Relaxed structures: YB4

In YB4, one Y atom in 8 was replaced by V, In or Bi. All runs used one cell of 40 atoms, in which the atoms and the lattice relaxed.

YB4 (P4/mbm), relaxed in PBEsol:
{"group": "P4/mbm", "cell": {"a": 7.064, "c": 3.99}, "sites": [["B", "4e", 0, 0, 0.2031], ["B", "4h", 0.0868, 0.5868, 0.5], ["B", "8j", 0.0386, 0.8236, 0.5], ["Y", "4g", 0.1832, 0.3168, 0]]}

V substituting for Y in YB4 (P4/mbm), 1 in 8, spin-polarized, relaxed in PBEsol (doubtful: the result may have an error that comes from the set-up or the analysis):
{"group": "Imm2", "cell": {"a": 7.952, "b": 9.878, "c": 10.029}, "sites": [["B", "4c", 0.2431, 0.5, 0.8307], ["B", "4c", 0.2456, 0.5, 0.6601], ["B", "8e", 0.1009, 0.2454, 0.4965], ["B", "8e", 0.1019, 0.2534, 0.0009], ["B", "8e", 0.2414, 0.0877, 0.7505], ["B", "8e", 0.2447, 0.1765, 0.6055], ["B", "8e", 0.2472, 0.355, 0.5672], ["B", "8e", 0.2478, 0.183, 0.8926], ["B", "8e", 0.2489, 0.3611, 0.9289], ["V", "2a", 0, 0, 0.6215], ["Y", "2a", 0, 0, 0.9338], ["Y", "2b", 0, 0.5, 0.0681], ["Y", "2b", 0, 0.5, 0.4317], ["Y", "4d", 0, 0.1812, 0.2497], ["Y", "4d", 0, 0.3122, 0.7477]]}

V substituting for Y in YB4 (P4/mbm), 1 in 8, spin-polarized, relaxed in HSE06 (doubtful: the result may have an error that comes from the set-up or the analysis):
{"group": "Imm2", "cell": {"a": 7.997, "b": 9.93, "c": 10.046}, "sites": [["B", "4c", 0.2438, 0, 0.832], ["B", "4c", 0.2461, 0, 0.6605], ["B", "8e", 0.1011, 0.2543, 0.4976], ["B", "8e", 0.1021, 0.2472, 0.0002], ["B", "8e", 0.2462, 0.4125, 0.7503], ["B", "8e", 0.2463, 0.3221, 0.6054], ["B", "8e", 0.2479, 0.1449, 0.5667], ["B", "8e", 0.2489, 0.3171, 0.8929], ["B", "8e", 0.2493, 0.14, 0.9294], ["V", "2b", 0, 0.5, 0.6169], ["Y", "2a", 0, 0, 0.0689], ["Y", "2a", 0, 0, 0.4303], ["Y", "2b", 0, 0.5, 0.9336], ["Y", "4d", 0, 0.1847, 0.7477], ["Y", "4d", 0, 0.3201, 0.25]]}

V substituting for Y in YB4 (P4/mbm), 1 in 8, spin-polarized, relaxed in HSEsol (doubtful: the result may have an error that comes from the set-up or the analysis):
{"group": "Imm2", "cell": {"a": 7.953, "b": 9.883, "c": 10.007}, "sites": [["B", "4c", 0.2435, 0, 0.1684], ["B", "4c", 0.2459, 0, 0.3395], ["B", "8e", 0.1011, 0.2542, 0.5026], ["B", "8e", 0.1021, 0.247, 0.9996], ["B", "8e", 0.2455, 0.4125, 0.2496], ["B", "8e", 0.2461, 0.3223, 0.3945], ["B", "8e", 0.2478, 0.1449, 0.4332], ["B", "8e", 0.2487, 0.317, 0.1071], ["B", "8e", 0.2492, 0.1397, 0.0706], ["V", "2b", 0, 0.5, 0.383], ["Y", "2a", 0, 0, 0.5693], ["Y", "2a", 0, 0, 0.9314], ["Y", "2b", 0, 0.5, 0.0661], ["Y", "4d", 0, 0.1853, 0.2523], ["Y", "4d", 0, 0.3196, 0.7501]]}

In substituting for Y in YB4 (P4/mbm), 1 in 8, relaxed in PBEsol (doubtful: the result may have an error that comes from the set-up or the analysis):
{"group": "Imm2", "cell": {"a": 8.051, "b": 9.969, "c": 10.014}, "sites": [["B", "4c", 0.2409, 0, 0.167], ["B", "4c", 0.2456, 0, 0.3394], ["B", "8e", 0.101, 0.2524, 0.0039], ["B", "8e", 0.1019, 0.2569, 0.5005], ["B", "8e", 0.2318, 0.0884, 0.7507], ["B", "8e", 0.2439, 0.1805, 0.8956], ["B", "8e", 0.2466, 0.1816, 0.6087], ["B", "8e", 0.2472, 0.1415, 0.0713], ["B", "8e", 0.2478, 0.144, 0.4333], ["In", "2b", 0, 0.5, 0.3624], ["Y", "2a", 0, 0, 0.5666], ["Y", "2a", 0, 0, 0.9367], ["Y", "2b", 0, 0.5, 0.0608], ["Y", "4d", 0, 0.1827, 0.2526], ["Y", "4d", 0, 0.3192, 0.7496]]}

In substituting for Y in YB4 (P4/mbm), 1 in 8, relaxed in HSE06 (doubtful: the result may have an error that comes from the set-up or the analysis):
{"group": "Imm2", "cell": {"a": 8.079, "b": 9.992, "c": 10.044}, "sites": [["B", "4c", 0.2417, 0, 0.833], ["B", "4c", 0.246, 0, 0.6604], ["B", "8e", 0.1013, 0.2519, 0.9961], ["B", "8e", 0.1021, 0.2569, 0.4993], ["B", "8e", 0.2334, 0.0888, 0.2492], ["B", "8e", 0.2444, 0.1807, 0.1037], ["B", "8e", 0.247, 0.182, 0.3917], ["B", "8e", 0.2476, 0.1417, 0.9288], ["B", "8e", 0.2479, 0.1445, 0.5663], ["In", "2b", 0, 0.5, 0.641], ["Y", "2a", 0, 0, 0.0647], ["Y", "2a", 0, 0, 0.4322], ["Y", "2b", 0, 0.5, 0.9394], ["Y", "4d", 0, 0.1817, 0.7473], ["Y", "4d", 0, 0.3202, 0.2504]]}

In substituting for Y in YB4 (P4/mbm), 1 in 8, relaxed in HSEsol (doubtful: the result may have an error that comes from the set-up or the analysis):
{"group": "Imm2", "cell": {"a": 8.034, "b": 9.945, "c": 10.007}, "sites": [["B", "4c", 0.2414, 0, 0.8326], ["B", "4c", 0.2457, 0, 0.6603], ["B", "8e", 0.1013, 0.2518, 0.9961], ["B", "8e", 0.102, 0.257, 0.4991], ["B", "8e", 0.2333, 0.0887, 0.2493], ["B", "8e", 0.2446, 0.1805, 0.1038], ["B", "8e", 0.2469, 0.1821, 0.3916], ["B", "8e", 0.2475, 0.1415, 0.9286], ["B", "8e", 0.2477, 0.1445, 0.5663], ["In", "2b", 0, 0.5, 0.6429], ["Y", "2a", 0, 0, 0.0641], ["Y", "2a", 0, 0, 0.4327], ["Y", "2b", 0, 0.5, 0.9402], ["Y", "4d", 0, 0.1823, 0.7473], ["Y", "4d", 0, 0.3197, 0.2502]]}

Bi substituting for Y in YB4 (P4/mbm), 1 in 8, relaxed in PBEsol (doubtful: the result may have an error that comes from the set-up or the analysis):
{"group": "Imm2", "cell": {"a": 8.048, "b": 10.043, "c": 10.02}, "sites": [["B", "4c", 0.2435, 0.5, 0.8348], ["B", "4c", 0.2482, 0.5, 0.6617], ["B", "8e", 0.1011, 0.2476, 0.9962], ["B", "8e", 0.1021, 0.2485, 0.4986], ["B", "8e", 0.2341, 0.4114, 0.2493], ["B", "8e", 0.2449, 0.3173, 0.1045], ["B", "8e", 0.248, 0.3195, 0.3914], ["B", "8e", 0.2486, 0.3568, 0.929], ["B", "8e", 0.2492, 0.3572, 0.5673], ["Bi", "2a", 0, 0, 0.6297], ["Y", "2a", 0, 0, 0.9407], ["Y", "2b", 0, 0.5, 0.0628], ["Y", "2b", 0, 0.5, 0.4324], ["Y", "4d", 0, 0.1818, 0.2502], ["Y", "4d", 0, 0.3181, 0.7478]]}

Bi substituting for Y in YB4 (P4/mbm), 1 in 8, relaxed in HSE06 (doubtful: the result may have an error that comes from the set-up or the analysis):
{"group": "Imm2", "cell": {"a": 8.082, "b": 10.073, "c": 10.048}, "sites": [["B", "4c", 0.2435, 0.5, 0.8349], ["B", "4c", 0.2482, 0.5, 0.6616], ["B", "8e", 0.1013, 0.2476, 0.9962], ["B", "8e", 0.1024, 0.2485, 0.4983], ["B", "8e", 0.235, 0.411, 0.2491], ["B", "8e", 0.245, 0.3169, 0.1038], ["B", "8e", 0.2482, 0.3192, 0.3918], ["B", "8e", 0.2487, 0.3564, 0.9293], ["B", "8e", 0.2492, 0.3568, 0.5669], ["Bi", "2a", 0, 0, 0.6334], ["Y", "2a", 0, 0, 0.941], ["Y", "2b", 0, 0.5, 0.0639], ["Y", "2b", 0, 0.5, 0.4312], ["Y", "4d", 0, 0.1807, 0.2505], ["Y", "4d", 0, 0.3185, 0.7476]]}

Bi substituting for Y in YB4 (P4/mbm), 1 in 8, relaxed in HSEsol (doubtful: the result may have an error that comes from the set-up or the analysis):
{"group": "Imm2", "cell": {"a": 8.038, "b": 10.031, "c": 10.006}, "sites": [["B", "4c", 0.2434, 0, 0.1652], ["B", "4c", 0.2481, 0, 0.3384], ["B", "8e", 0.1013, 0.2524, 0.0038], ["B", "8e", 0.1024, 0.2515, 0.5017], ["B", "8e", 0.2349, 0.0888, 0.7508], ["B", "8e", 0.245, 0.183, 0.896], ["B", "8e", 0.2482, 0.1808, 0.6083], ["B", "8e", 0.2486, 0.1435, 0.0708], ["B", "8e", 0.2492, 0.1431, 0.433], ["Bi", "2b", 0, 0.5, 0.3673], ["Y", "2a", 0, 0, 0.5683], ["Y", "2a", 0, 0, 0.9366], ["Y", "2b", 0, 0.5, 0.0594], ["Y", "4d", 0, 0.1817, 0.2523], ["Y", "4d", 0, 0.3189, 0.7497]]}
